Relaxed structures: Ba2CaUO6

Films of Ba2CaUO6 with (010) faces were cut to different thicknesses. Each has the bulk's composition, and bare surfaces. The in-plane lattice was held at the bulk's, and all atoms relaxed.

Ba2CaUO6 (P21/c), relaxed in HSE06:
{"group": "P2_1/c", "cell": {"a": 6.144, "b": 6.13, "c": 10.599, "beta": 125.28}, "sites": [["Ba", "4e", 0.2556, 0.5203, 0.2497], ["Ca", "2a", 0, 0, 0], ["O", "4e", 0.1948, 0.5146, 0.7666], ["O", "4e", 0.2781, 0.2099, 0.5366], ["O", "4e", 0.332, 0.7396, 0.5403], ["U", "2d", 0.5, 0, 0.5]]}

Ba2CaUO6 (P21/c), relaxed in r2SCAN:
{"group": "P2_1/c", "cell": {"a": 6.169, "b": 6.131, "c": 10.623, "beta": 125.37}, "sites": [["Ba", "4e", 0.2551, 0.5185, 0.2497], ["Ca", "2a", 0, 0, 0], ["O", "4e", 0.1939, 0.5125, 0.7648], ["O", "4e", 0.2781, 0.2131, 0.5365], ["O", "4e", 0.3279, 0.7394, 0.5395], ["U", "2d", 0.5, 0, 0.5]]}

Ba2CaUO6 (P21/c), relaxed in LDA:
{"group": "P2_1/c", "cell": {"a": 6.067, "b": 6.023, "c": 10.437, "beta": 125.4}, "sites": [["Ba", "4e", 0.2558, 0.5225, 0.2494], ["Ca", "2a", 0, 0, 0], ["O", "4e", 0.1874, 0.515, 0.7636], ["O", "4e", 0.2764, 0.2113, 0.539], ["O", "4e", 0.3327, 0.7355, 0.543], ["U", "2d", 0.5, 0, 0.5]]}

Ba2CaUO6 (P21/c), relaxed in r2SCAN+D3(BJ):
{"group": "P2_1/c", "cell": {"a": 6.152, "b": 6.107, "c": 10.587, "beta": 125.4}, "sites": [["Ba", "4e", 0.2549, 0.5177, 0.2496], ["Ca", "2a", 0, 0, 0], ["O", "4e", 0.1931, 0.5116, 0.7644], ["O", "4e", 0.2785, 0.2142, 0.5367], ["O", "4e", 0.3269, 0.7394, 0.5394], ["U", "2d", 0.5, 0, 0.5]]}

The (010) surface of Ba2CaUO6 (P21/c), 6.1 Å film, relaxed in HSE06:
20
Lattice="6.1441 0.0006 0 -0.0232 8.6512 0 0 0 18.9259" pbc="T T F"
O 1.072 4.417 6.974
O 1.352 8.529 6.979
Ba 0.142 2.344 7.546
Ba 0.027 6.35 7.936
O 3.381 6.667 7.87
U 2.984 8.63 7.985
O 2.78 1.988 8.085
Ca 2.926 4.377 8.098
O 4.769 0.21 8.843
O 5.014 4.071 9.137
O 1.93 8.396 9.788
O 1.686 4.535 10.083
Ca 6.01 0.052 10.828
O 5.841 6.314 10.841
U 6.068 4.305 10.941
Ba 3.111 2.025 10.99
O 0.32 2.341 11.056
Ba 3.202 6.67 11.379
O 4.436 4.204 11.947
O 4.155 0.092 11.951

The (010) surface of Ba2CaUO6 (P21/c), 6.1 Å film, relaxed in PBEsol:
20
Lattice="6.1195 0.0001 0 -0.0238 8.6004 0 0 0 18.9259" pbc="T T F"
O 1.036 4.39 7.026
O 1.319 8.48 6.965
Ba 0.147 2.311 7.67
O 3.383 6.599 7.92
Ba 0.048 6.331 8.016
U 2.988 8.58 7.952
O 2.777 2 8.089
Ca 2.917 4.347 8.067
O 4.758 0.215 8.893
O 4.974 4.048 9.199
O 1.902 8.349 9.726
O 1.686 4.515 10.032
O 5.825 6.3 10.837
Ca 5.989 0.047 10.859
Ba 3.12 2.031 10.91
O 0.335 2.299 11.006
U 6.059 4.28 10.974
Ba 3.195 6.612 11.256
O 4.108 0.09 11.9
O 4.391 4.18 11.961

The (010) surface of Ba2CaUO6 (P21/c), 6.1 Å film, relaxed in r2SCAN:
20
Lattice="6.1689 0.0015 0 -0.022 8.662 0 0 0 18.9259" pbc="T T F"
O 1.356 8.559 6.938
O 1.04 4.408 7.008
Ba 0.146 2.324 7.704
O 3.354 6.648 7.938
U 3.013 8.644 7.944
Ba 0.056 6.375 7.978
O 2.862 2.013 8.056
Ca 2.94 4.37 8.051
O 4.79 0.176 8.885
O 4.997 4.13 9.206
O 1.901 8.46 9.72
O 1.694 4.506 10.041
Ca 6.036 0.039 10.875
Ba 3.152 2.044 10.948
O 5.935 6.344 10.87
O 0.28 2.317 10.988
U 6.108 4.314 10.982
Ba 3.219 6.656 11.222
O 4.136 0.078 11.918
O 4.452 4.229 11.988

The (010) surface of Ba2CaUO6 (P21/c), 6.1 Å film, relaxed in LDA:
20
Lattice="6.0673 0.0009 0 -0.0225 8.507 0 0 0 18.9259" pbc="T T F"
O 1.302 8.399 6.986
O 1.01 4.333 7.075
Ba 0.149 2.27 7.796
U 2.975 8.49 7.945
O 3.329 6.511 7.998
O 2.794 1.993 8.093
Ca 2.9 4.291 8.054
Ba 0.057 6.27 8.053
O 4.714 0.191 8.929
O 4.915 4.045 9.232
O 1.871 8.298 9.693
O 1.669 4.444 9.997
O 5.816 6.247 10.832
Ca 5.944 0.037 10.872
Ba 3.102 2.017 10.873
O 0.307 2.257 10.927
U 6.02 4.237 10.981
Ba 3.172 6.524 11.13
O 4.055 0.08 11.851
O 4.347 4.146 11.939

The (010) surface of Ba2CaUO6 (P21/c), 6.1 Å film, relaxed in r2SCAN+D3(BJ):
20
Lattice="6.153 0.0021 0 -0.0212 8.6287 0 0 0 18.9259" pbc="T T F"
O 1.354 8.526 6.928
O 1.03 4.392 7.007
Ba 0.14 2.312 7.705
O 3.356 6.619 7.927
U 3.009 8.611 7.935
O 2.859 2.009 8.047
Ca 2.934 4.353 8.042
Ba 0.059 6.356 7.991
O 4.776 0.176 8.896
O 4.977 4.11 9.221
O 1.89 8.423 9.705
O 1.689 4.49 10.03
Ca 6.022 0.04 10.884
Ba 3.146 2.042 10.935
O 5.925 6.325 10.879
O 0.29 2.304 10.999
U 6.097 4.298 10.991
Ba 3.206 6.628 11.221
O 4.118 0.078 11.919
O 4.441 4.213 11.998

The (010) surface of Ba2CaUO6 (P21/c), 9.1 Å film, relaxed in HSE06:
30
Lattice="6.1441 0.0006 0 -0.0232 8.6512 0 0 0 21.9726" pbc="T T F"
O 0.951 4.37 6.932
O 1.393 8.554 6.977
Ba 0.158 2.326 7.812
O 3.395 6.652 7.798
Ca 2.907 4.381 7.879
O 2.893 2.011 8.048
Ba 0.059 6.34 7.969
U 3.028 8.626 7.953
O 4.736 0.133 8.949
O 4.919 4.174 9.309
O 1.93 8.404 9.725
O 1.677 4.588 9.811
Ba 3.052 2.199 10.85
O 0.314 2.287 10.935
Ca 0 0 10.986
U -0.012 4.326 10.986
O 5.807 6.365 11.037
Ba 3.068 6.452 11.123
O 4.191 0.247 12.247
O 4.444 4.064 12.162
O 1.202 4.478 12.664
O 1.385 8.519 13.024
O 3.228 6.641 13.925
U 3.092 0.026 14.019
Ba 6.062 2.312 14.003
Ca 3.214 4.271 14.093
O 2.726 2 14.175
Ba 5.963 6.326 14.16
O 4.728 0.098 14.996
O 5.17 4.282 15.041

The (010) surface of Ba2CaUO6 (P21/c), 9.1 Å film, relaxed in PBEsol:
30
Lattice="6.1195 0.0001 0 -0.0238 8.6004 0 0 0 21.9726" pbc="T T F"
O 0.927 4.348 6.977
O 1.327 8.499 7.008
O 3.385 6.598 7.842
Ba 0.144 2.295 7.864
Ca 2.885 4.353 7.885
Ba 0.049 6.315 8.03
U 3.009 8.578 7.963
O 2.834 2.013 8.095
O 4.721 0.153 9.009
O 4.872 4.128 9.314
O 1.914 8.336 9.728
O 1.675 4.584 9.8
Ba 3.044 2.185 10.848
O 0.343 2.256 10.925
Ca 0 0 10.986
U -0.012 4.3 10.986
O 5.752 6.345 11.048
Ba 3.052 6.415 11.125
O 4.182 0.264 12.245
O 4.42 4.016 12.172
O 1.223 4.472 12.659
O 1.374 8.448 12.964
Ba 6.047 2.286 13.942
O 3.262 6.588 13.878
U 3.086 0.023 14.01
O 2.71 2.003 14.131
Ca 3.211 4.248 14.087
Ba 5.952 6.305 14.108
O 4.768 0.102 14.965
O 5.168 4.252 14.995

The (010) surface of Ba2CaUO6 (P21/c), 9.1 Å film, relaxed in r2SCAN:
30
Lattice="6.1689 0.0015 0 -0.022 8.662 0 0 0 21.9726" pbc="T T F"
O 0.943 4.367 6.939
O 1.368 8.58 6.976
O 3.373 6.647 7.835
Ba 0.143 2.312 7.852
Ca 2.912 4.375 7.866
U 3.04 8.641 7.948
Ba 0.063 6.356 7.981
O 2.911 2.024 8.067
O 4.761 0.12 8.986
O 4.907 4.202 9.312
O 1.928 8.429 9.719
O 1.682 4.587 9.788
Ba 3.059 2.205 10.875
O 0.297 2.275 10.911
Ca 0 0 10.986
U -0.011 4.331 10.986
O 5.85 6.389 11.062
Ba 3.088 6.458 11.098
O 4.465 4.077 12.184
O 4.219 0.234 12.253
O 1.24 4.462 12.661
O 1.386 8.544 12.987
O 3.236 6.64 13.906
U 3.107 0.022 14.024
Ba 6.084 2.308 13.992
O 2.774 2.017 14.137
Ca 3.235 4.288 14.107
Ba 6.004 6.351 14.121
O 4.779 0.084 14.996
O 5.204 4.297 15.034

The (010) surface of Ba2CaUO6 (P21/c), 9.1 Å film, relaxed in LDA:
30
Lattice="6.0673 0.0009 0 -0.0225 8.507 0 0 0 21.9726" pbc="T T F"
O 0.916 4.305 7.033
O 1.3 8.408 7.064
Ba 0.134 2.262 7.914
Ca 2.864 4.3 7.917
O 3.35 6.516 7.926
U 2.988 8.489 7.995
O 2.802 2 8.135
Ba 0.048 6.257 8.085
O 4.684 0.161 9.052
O 4.813 4.077 9.333
O 1.895 8.259 9.745
O 1.663 4.525 9.803
O 0.339 2.221 10.932
Ba 3.017 2.164 10.861
Ca 0 0 10.986
U -0.011 4.253 10.986
O 5.706 6.286 11.041
Ba 3.028 6.344 11.112
O 4.149 0.249 12.227
O 4.382 3.983 12.169
O 1.231 4.431 12.64
O 1.361 8.347 12.921
O 3.242 6.507 13.838
Ba 5.997 2.251 13.887
U 3.056 0.019 13.978
O 2.694 1.992 14.047
Ca 3.181 4.208 14.055
Ba 5.91 6.246 14.058
O 4.745 0.1 14.909
O 5.129 4.202 14.939

The (010) surface of Ba2CaUO6 (P21/c), 9.1 Å film, relaxed in r2SCAN+D3(BJ):
30
Lattice="6.153 0.0021 0 -0.0212 8.6287 0 0 0 21.9726" pbc="T T F"
O 0.932 4.348 6.941
O 1.363 8.553 6.974
O 3.368 6.619 7.826
Ba 0.136 2.3 7.867
Ca 2.905 4.358 7.861
U 3.035 8.609 7.947
Ba 0.065 6.337 7.989
O 2.912 2.021 8.07
O 4.747 0.113 8.999
O 4.881 4.194 9.321
O 1.918 8.392 9.714
O 1.675 4.575 9.782
Ba 3.051 2.198 10.876
O 0.296 2.262 10.896
Ca 0 0 10.986
U -0.011 4.314 10.986
Ba 3.081 6.433 11.096
O 5.836 6.368 11.077
O 4.457 4.056 12.191
O 4.214 0.238 12.259
O 1.251 4.436 12.652
O 1.385 8.518 12.974
O 3.219 6.61 13.902
U 3.097 0.022 14.026
Ba 6.067 2.293 13.984
O 2.764 2.012 14.146
Ca 3.227 4.273 14.111
Ba 5.996 6.33 14.105
O 4.769 0.078 14.999
O 5.199 4.283 15.031

The (010) surface of Ba2CaUO6 (P21/c), 12.2 Å film, relaxed in HSE06:
40
Lattice="6.1441 0.0006 0 -0.0232 8.6512 0 0 0 25.0194" pbc="T T F"
O 0.956 4.384 6.936
O 1.393 8.541 6.958
Ba 0.158 2.329 7.761
O 3.415 6.656 7.793
Ca 2.905 4.386 7.905
U 3.032 8.632 7.93
O 2.864 2.011 8.033
Ba 0.048 6.347 7.973
O 4.741 0.169 8.924
O 4.907 4.101 9.317
O 1.946 8.406 9.699
O 1.669 4.578 9.834
Ba 3.056 2.19 10.869
O 5.75 6.363 10.93
Ca -0.006 8.637 10.929
O 0.335 2.293 11.024
U 6.112 4.337 10.991
Ba 3.037 6.474 11.163
O 4.46 4.073 12.203
O 4.262 0.261 12.349
O 1.178 4.586 12.671
O 1.376 8.398 12.816
Ba 6.12 2.149 13.856
U 3.052 0.011 14.028
O 3.395 6.619 13.996
O 2.689 2.037 14.089
Ca 3.078 4.312 14.09
Ba 6.116 6.515 14.151
O 4.753 0.253 15.185
O 5.029 4.081 15.32
O 1.824 8.426 15.702
O 1.658 4.494 16.095
Ba 3.132 2.022 17.047
O 5.925 6.337 16.987
Ca 5.989 0.061 17.114
U 6.116 4.307 17.089
O 0.355 2.331 17.226
Ba 3.218 6.655 17.258
O 4.04 0.059 18.083
O 4.477 4.216 18.062

The (010) surface of Ba2CaUO6 (P21/c), 12.2 Å film, relaxed in PBEsol:
40
Lattice="6.1195 0.0001 0 -0.0238 8.6004 0 0 0 25.0194" pbc="T T F"
O 0.941 4.364 6.994
O 1.334 8.485 6.997
Ba 0.151 2.3 7.824
O 3.414 6.602 7.847
Ca 2.891 4.358 7.923
U 3.019 8.582 7.948
Ba 0.048 6.324 8.046
O 2.813 2.013 8.084
O 4.731 0.194 8.99
O 4.868 4.047 9.339
O 1.935 8.335 9.71
O 1.681 4.573 9.84
Ba 3.065 2.179 10.86
O 5.703 6.34 10.934
Ca -0.005 8.589 10.937
O 0.381 2.264 11.029
U 6.097 4.31 11.007
Ba 3.031 6.436 11.174
O 4.444 4.022 12.229
O 4.27 0.288 12.335
O 1.198 4.588 12.685
O 1.372 8.323 12.79
Ba 6.103 2.135 13.846
U 3.049 0.009 14.013
O 3.429 6.564 13.991
O 2.655 2.04 14.086
Ca 3.067 4.289 14.083
Ba -0.007 6.479 14.159
O 4.753 0.273 15.179
O 5.007 4.035 15.31
O 1.796 8.347 15.681
O 1.659 4.494 16.03
O 5.861 6.313 16.935
Ba 3.12 2.024 16.973
Ca 5.962 0.058 17.097
U 6.091 4.282 17.072
O 0.367 2.301 17.172
Ba 3.199 6.6 17.196
O 4.013 0.063 18.025
O 4.406 4.185 18.022

The (010) surface of Ba2CaUO6 (P21/c), 12.2 Å film, relaxed in r2SCAN:
40
Lattice="6.1689 0.0015 0 -0.022 8.662 0 0 0 25.0194" pbc="T T F"
O 0.952 4.384 6.949
O 1.374 8.563 6.953
Ba 0.152 2.318 7.813
O 3.403 6.65 7.836
Ca 2.916 4.381 7.892
U 3.048 8.646 7.921
O 2.889 2.024 8.039
Ba 0.059 6.365 7.992
O 4.767 0.164 8.961
O 4.897 4.121 9.328
O 1.945 8.431 9.687
O 1.682 4.576 9.818
Ba 3.077 2.195 10.879
O 5.792 6.386 10.948
Ca -0.006 8.652 10.926
O 0.334 2.282 11.006
U 6.143 4.342 10.998
Ba 3.063 6.48 11.138
O 4.486 4.083 12.233
O 4.306 0.25 12.34
O 1.21 4.581 12.679
O 1.391 8.414 12.786
Ba 6.158 2.15 13.882
U 3.069 0.01 14.021
O 3.407 6.614 14.013
O 2.719 2.055 14.072
Ca 3.09 4.322 14.093
Ba 6.151 6.527 14.14
O 4.778 0.246 15.202
O 5.04 4.101 15.333
O 1.801 8.451 15.692
O 1.671 4.494 16.059
Ba 3.155 2.035 17.027
O 5.963 6.356 16.98
Ca 6.011 0.051 17.128
U 6.143 4.316 17.098
O 0.33 2.319 17.183
Ba 3.226 6.649 17.207
O 4.047 0.054 18.071
O 4.469 4.233 18.066

The (010) surface of Ba2CaUO6 (P21/c), 12.2 Å film, relaxed in LDA:
40
Lattice="6.0673 0.0009 0 -0.0225 8.507 0 0 0 25.0194" pbc="T T F"
O 0.929 4.317 7.071
O 1.306 8.396 7.072
Ba 0.143 2.265 7.906
O 3.38 6.518 7.944
Ca 2.871 4.305 7.973
U 2.999 8.491 7.995
O 2.788 1.999 8.144
Ba 0.049 6.263 8.118
O 4.693 0.195 9.05
O 4.808 4.004 9.38
O 1.92 8.255 9.744
O 1.671 4.522 9.863
Ba 3.042 2.156 10.884
O 0.383 2.231 11.035
U 6.048 4.262 11.029
O 5.659 6.281 10.962
Ca -0.003 8.499 10.954
Ba 3.012 6.364 11.177
O 4.25 0.283 12.332
O 4.411 3.978 12.25
O 1.206 4.536 12.688
O 1.366 8.231 12.769
Ba 6.057 2.111 13.843
U 3.026 0.008 13.991
O 3.405 6.484 13.984
O 2.636 2.027 14.058
Ca 3.042 4.246 14.065
Ba -0.002 6.409 14.135
O 4.715 0.269 15.156
O 4.965 4.002 15.275
O 1.763 8.258 15.639
O 1.649 4.448 15.97
Ba 3.094 2.01 16.902
O 5.81 6.253 16.875
Ca 5.915 0.052 17.047
U 6.044 4.238 17.024
O 0.357 2.264 17.076
Ba 3.166 6.519 17.114
O 3.974 0.064 17.948
O 4.351 4.143 17.947

The (010) surface of Ba2CaUO6 (P21/c), 12.2 Å film, relaxed in r2SCAN+D3(BJ):
40
Lattice="6.153 0.0021 0 -0.0212 8.6287 0 0 0 25.0194" pbc="T T F"
O 0.945 4.367 6.956
O 1.369 8.533 6.956
Ba 0.148 2.306 7.828
O 3.4 6.622 7.84
Ca 2.91 4.364 7.895
U 3.043 8.613 7.925
O 2.885 2.02 8.049
Ba 0.062 6.346 8.008
O 4.754 0.162 8.975
O 4.876 4.107 9.339
O 1.936 8.394 9.686
O 1.678 4.561 9.819
Ba 3.071 2.187 10.885
Ca -0.005 8.619 10.929
O 0.336 2.27 11.007
U 6.128 4.326 11.003
O 5.776 6.365 10.959
Ba 3.055 6.455 11.141
O 4.477 4.065 12.241
O 4.301 0.251 12.341
O 1.214 4.564 12.679
O 1.39 8.378 12.778
Ba 6.142 2.142 13.878
U 3.062 0.011 14.016
O 3.402 6.585 14.013
O 2.71 2.05 14.06
Ca 3.082 4.306 14.09
Ba -0.016 6.5 14.135
O 4.765 0.248 15.2
O 5.023 4.081 15.334
O 1.789 8.42 15.68
O 1.667 4.476 16.044
Ba 3.149 2.032 17.012
O 5.951 6.336 16.971
Ca 5.997 0.05 17.124
U 6.13 4.3 17.095
O 0.334 2.307 17.18
Ba 3.214 6.622 17.192
O 4.032 0.054 18.063
O 4.456 4.22 18.064
